Relaxed structures: CaCu2Sb2O4Se2

In CaCu2Sb2O4Se2, one Sb atom in 8 was replaced by Ge or Bi. All runs used one cell of 44 atoms, in which the atoms and the lattice relaxed.

CaCu2Sb2O4Se2 (C2/m), relaxed in r2SCAN+D3(BJ):
{"group": "C2/m", "cell": {"a": 5.271, "b": 5.271, "c": 13.039, "beta": 101.63}, "sites": [["Ca", "2a", 0, 0, 0], ["Cu", "4h", 0, 0.25, 0.5], ["O", "8j", 0.1914, 0.25, 0.8826], ["Sb", "4i", 0.0942, 0.5, 0.189], ["Se", "4i", 0.1902, 0, 0.3803]]}

CaCu2Sb2O4Se2 (C2/m), relaxed in rVV10:
{"group": "C2/m", "cell": {"a": 5.382, "b": 5.382, "c": 13.323, "beta": 101.63}, "sites": [["Ca", "2a", 0, 0, 0], ["Cu", "4h", 0, 0.2501, 0.5], ["O", "8j", 0.1925, 0.25, 0.8847], ["Sb", "4i", 0.0933, 0.5, 0.187], ["Se", "4i", 0.1896, 0, 0.3795]]}

CaCu2Sb2O4Se2 (C2/m), relaxed in HSE06+D3(BJ):
{"group": "C2/m", "cell": {"a": 5.217, "b": 5.217, "c": 12.574, "beta": 101.96}, "sites": [["Ca", "2a", 0, 0, 0], ["Cu", "4h", 0, 0.2499, 0.5], ["O", "8j", 0.1892, 0.25, 0.8783], ["Sb", "4i", 0.098, 0.5, 0.196], ["Se", "4i", 0.1872, 0, 0.3743]]}

Ge substituting for Sb in CaCu2Sb2O4Se2 (C2/m), 1 in 8, relaxed in r2SCAN+D3(BJ):
44
Lattice="7.4494 0 -0.0005 0 -7.4494 -0.0005 -1.8615 1.8615 -12.7527" pbc="T T T"
Ca -1.84 -1.842 -12.741
Ca 1.841 -1.841 -12.741
Ca -1.84 1.84 -12.741
Ca 1.842 1.84 -12.741
O 0.001 -5.596 -11.261
O 3.725 -5.593 -11.305
O 1.858 -3.725 -11.304
O 5.593 -3.726 -11.305
O 0.001 -1.856 -11.259
O 3.725 -1.858 -11.304
O 1.856 -0.001 -11.259
O 5.596 -0.001 -11.261
Sb 0.001 -3.726 -10.352
Sb 3.726 -3.726 -10.373
Sb 3.726 -0.001 -10.352
Sb 0.001 -0.001 -10.32
Se 1.863 -5.587 -7.908
Se 5.587 -5.587 -7.914
Se 1.863 -1.863 -7.897
Se 5.587 -1.863 -7.908
Cu 0 -5.587 -6.383
Cu 3.725 -5.587 -6.382
Cu 1.863 -3.724 -6.362
Cu 5.587 -3.725 -6.382
Cu 0.001 -1.863 -6.362
Cu 3.724 -1.863 -6.362
Cu 1.863 -0.001 -6.362
Cu 5.587 0 -6.383
Se -0.012 -3.737 -4.836
Se 3.737 -3.737 -4.836
Se -0.012 0.012 -4.836
Se 3.737 0.012 -4.836
Sb 1.862 -5.587 -2.478
Sb 5.587 -1.862 -2.478
Sb 1.862 -1.862 -2.422
Ge 5.587 -5.587 -1.856
O -0.076 -5.587 -1.571
O 3.8 -5.587 -1.571
O 5.587 -3.8 -1.571
O 5.587 0.076 -1.571
O 1.862 -3.764 -1.5
O -0.039 -1.862 -1.5
O 3.764 -1.862 -1.5
O 1.862 0.039 -1.5

Ge substituting for Sb in CaCu2Sb2O4Se2 (C2/m), 1 in 8, relaxed in rVV10:
44
Lattice="7.6055 0 -0.0007 0 -7.6058 -0.0006 -1.9002 1.9005 -13.0284" pbc="T T T"
Ca -1.878 -1.881 -13.018
Ca 1.881 -1.881 -13.019
Ca -1.878 1.879 -13.018
Ca 1.881 1.879 -13.019
O 3.804 -5.711 -11.579
O 1.898 -3.804 -11.581
O 5.711 -3.804 -11.579
O 3.804 -1.897 -11.581
O 0.002 -5.714 -11.533
O 0.002 -1.895 -11.533
O 1.895 -0.002 -11.533
O 5.714 -0.001 -11.533
Sb 0.002 -3.804 -10.605
Sb 3.804 -3.804 -10.629
Sb 0.002 -0.002 -10.572
Sb 3.804 -0.002 -10.605
Se 1.903 -5.704 -8.084
Se 5.703 -5.704 -8.082
Se 1.902 -1.902 -8.074
Se 5.703 -1.903 -8.084
Cu 0.001 -5.704 -6.513
Cu 3.802 -5.704 -6.512
Cu 1.901 -3.802 -6.499
Cu 5.703 -3.802 -6.512
Cu 0.001 -1.901 -6.499
Cu 3.802 -1.902 -6.499
Cu 1.901 -0.001 -6.499
Cu 5.704 -0.001 -6.513
Se -0.008 -3.811 -4.927
Se 3.811 -3.811 -4.927
Se -0.008 0.008 -4.927
Se 3.811 0.008 -4.927
Sb 1.901 -5.704 -2.506
Sb 5.704 -1.901 -2.506
Sb 1.901 -1.901 -2.446
Ge 5.704 -5.704 -1.898
O -0.077 -5.705 -1.575
O 3.88 -5.705 -1.576
O 5.704 -3.88 -1.576
O 5.704 0.077 -1.575
O 1.901 -3.844 -1.509
O -0.042 -1.901 -1.508
O 3.844 -1.901 -1.509
O 1.901 0.041 -1.508

Ge substituting for Sb in CaCu2Sb2O4Se2 (C2/m), 1 in 8, relaxed in HSE06+D3(BJ):
44
Lattice="7.3747 0 -0.0003 0 -7.3747 -0.0003 -1.8432 1.8432 -12.2718" pbc="T T T"
Ca -1.821 -1.821 -12.254
Ca 1.821 -1.821 -12.252
Ca -1.821 1.821 -12.257
Ca 1.821 1.821 -12.254
O 0 -5.539 -10.774
O 3.687 -5.536 -10.815
O 1.839 -3.688 -10.81
O 5.536 -3.687 -10.815
O 0 -1.836 -10.768
O 3.688 -1.839 -10.81
O 1.836 0 -10.768
O 5.539 0 -10.774
Sb -0.001 -3.689 -9.863
Sb 3.689 -3.689 -9.88
Sb 3.689 0.001 -9.863
Sb -0.001 0.001 -9.833
Se 1.843 -5.532 -7.706
Se 5.533 -5.533 -7.71
Se 1.845 -1.845 -7.703
Se 5.532 -1.843 -7.706
Cu -0.001 -5.532 -6.151
Cu 3.69 -5.531 -6.154
Cu 5.531 -3.69 -6.154
Cu 5.532 0.001 -6.151
Cu 1.845 -3.685 -6.141
Cu 0.005 -1.845 -6.141
Cu 3.685 -1.845 -6.141
Cu 1.845 -0.005 -6.141
Se -0.007 -3.694 -4.601
Se 3.695 -3.695 -4.601
Se -0.006 0.006 -4.6
Se 3.694 0.007 -4.601
Sb 1.844 -5.53 -2.468
Sb 5.53 -1.844 -2.468
Sb 1.844 -1.844 -2.415
Ge 5.53 -5.53 -1.839
O -0.072 -5.53 -1.554
O 3.759 -5.53 -1.552
O 5.53 -3.759 -1.552
O 5.53 0.072 -1.554
O 1.844 -3.726 -1.484
O -0.039 -1.844 -1.486
O 3.726 -1.844 -1.484
O 1.844 0.039 -1.486

Bi substituting for Sb in CaCu2Sb2O4Se2 (C2/m), 1 in 8, relaxed in r2SCAN+D3(BJ):
44
Lattice="7.4845 0 -0.0002 0 -7.4844 -0.0009 -1.8709 1.8697 -12.7402" pbc="T T T"
O 0 -5.615 -11.247
O 3.743 -5.614 -11.238
O 1.872 -3.744 -11.234
O 5.613 -3.744 -11.238
O 0 -1.873 -11.243
O 3.743 -1.873 -11.234
O 1.871 -0.001 -11.243
O 5.614 -0.002 -11.246
Sb -0.001 -3.745 -10.336
Sb 3.744 -3.745 -10.331
Sb 0 -0.001 -10.338
Sb 3.744 -0.001 -10.336
Se 1.872 -5.615 -7.888
Se 5.612 -5.614 -7.883
Se 1.871 -1.872 -7.902
Se 5.614 -1.872 -7.888
Cu -0.002 -5.614 -6.368
Cu 3.744 -5.614 -6.365
Cu 1.871 -3.741 -6.375
Cu 5.614 -3.745 -6.367
Cu 0.003 -1.871 -6.374
Cu 3.74 -1.871 -6.375
Cu 1.871 -0.004 -6.374
Cu 5.613 0 -6.365
Se 0.009 -3.734 -4.844
Se 3.733 -3.734 -4.845
Se 0.009 -0.009 -4.843
Se 3.733 -0.01 -4.843
Bi 5.613 -5.612 -2.516
Sb 1.872 -5.613 -2.391
Sb 1.871 -1.871 -2.425
Sb 5.613 -1.871 -2.39
O 0.063 -5.613 -1.46
O 3.68 -5.613 -1.458
O 1.871 -3.719 -1.52
O 5.613 -3.679 -1.458
O 0.023 -1.871 -1.522
O 3.719 -1.871 -1.52
O 5.613 -0.062 -1.459
O 1.871 -0.023 -1.522
Ca 0.004 -3.738 -0.005
Ca 3.738 -3.738 -0.004
Ca 0.004 -0.004 -0.006
Ca 3.738 -0.004 -0.005

Bi substituting for Sb in CaCu2Sb2O4Se2 (C2/m), 1 in 8, relaxed in rVV10:
44
Lattice="7.6399 0 -0.0005 0 -7.6397 -0.0009 -1.9091 1.9084 -13.0175" pbc="T T T"
O 0.001 -5.732 -11.52
O 3.821 -5.731 -11.511
O 1.912 -3.822 -11.506
O 5.73 -3.821 -11.511
O 0.001 -1.911 -11.515
O 3.821 -1.912 -11.506
O 1.911 -0.002 -11.515
O 5.731 -0.002 -11.52
Sb 0 -3.823 -10.586
Sb 3.822 -3.823 -10.579
Sb 0 -0.001 -10.587
Sb 3.822 -0.001 -10.586
Se 1.911 -5.732 -8.072
Se 5.731 -5.732 -8.075
Se 1.91 -1.911 -8.077
Se 5.731 -1.911 -8.072
Cu -0.002 -5.731 -6.511
Cu 3.823 -5.731 -6.511
Cu 1.909 -3.82 -6.511
Cu 5.73 -3.824 -6.512
Cu 0.002 -1.91 -6.509
Cu 3.819 -1.91 -6.511
Cu 1.909 -0.003 -6.509
Cu 5.73 0.001 -6.51
Se 0.002 -3.818 -4.941
Se 3.817 -3.817 -4.942
Se 0.002 -0.003 -4.939
Se 3.817 -0.003 -4.94
Bi 5.729 -5.729 -2.539
Sb 1.91 -1.91 -2.453
Sb 1.91 -5.729 -2.421
Sb 5.729 -1.91 -2.421
O 0.061 -5.729 -1.466
O 3.759 -5.729 -1.465
O 1.91 -3.797 -1.522
O 5.73 -3.758 -1.464
O 0.022 -1.91 -1.524
O 3.797 -1.91 -1.522
O 5.73 -0.061 -1.466
O 1.91 -0.022 -1.523
Ca 0.004 -3.815 -0.003
Ca 3.816 -3.815 -0.001
Ca 0.004 -0.004 -0.004
Ca 3.816 -0.004 -0.003

Bi substituting for Sb in CaCu2Sb2O4Se2 (C2/m), 1 in 8, relaxed in HSE06+D3(BJ):
44
Lattice="7.4062 0 -0.0011 0 -7.4068 0 -1.8497 1.8517 -12.2876" pbc="T T T"
O 0.002 -5.555 -10.797
O 3.706 -5.554 -10.787
O 1.855 -3.704 -10.782
O 5.555 -3.704 -10.788
O 0.001 -1.852 -10.793
O 3.706 -1.853 -10.781
O 1.854 0.001 -10.793
O 5.556 0 -10.797
Sb 0.001 -3.704 -9.885
Sb 3.707 -3.705 -9.879
Sb 0.001 0.001 -9.888
Sb 3.706 0.001 -9.885
Se 1.851 -5.555 -7.682
Se 5.557 -5.553 -7.656
Se 1.853 -1.851 -7.714
Se 5.556 -1.853 -7.682
Cu 1.852 -3.698 -6.167
Cu 0.006 -1.852 -6.164
Cu 3.7 -1.851 -6.164
Cu 1.852 -0.005 -6.165
Cu 0.002 -5.555 -6.123
Cu 3.703 -5.556 -6.129
Cu 5.556 -3.703 -6.124
Cu 5.556 0 -6.128
Se 0.031 -3.674 -4.6
Se 3.675 -3.676 -4.603
Se 0.03 -0.029 -4.601
Se 3.676 -0.028 -4.602
Bi 5.554 -5.554 -2.513
Sb 1.851 -5.555 -2.387
Sb 1.851 -1.852 -2.416
Sb 5.554 -1.852 -2.388
O 0.066 -5.555 -1.453
O 3.636 -5.555 -1.452
O 1.851 -3.676 -1.52
O 5.554 -3.637 -1.452
O 0.027 -1.852 -1.521
O 3.675 -1.852 -1.521
O 5.554 -0.066 -1.455
O 1.851 -0.027 -1.522
Ca 0.003 -3.7 -0.003
Ca 3.7 -3.7 -0.002
Ca 0.003 -0.004 -0.006
Ca 3.7 -0.004 -0.004
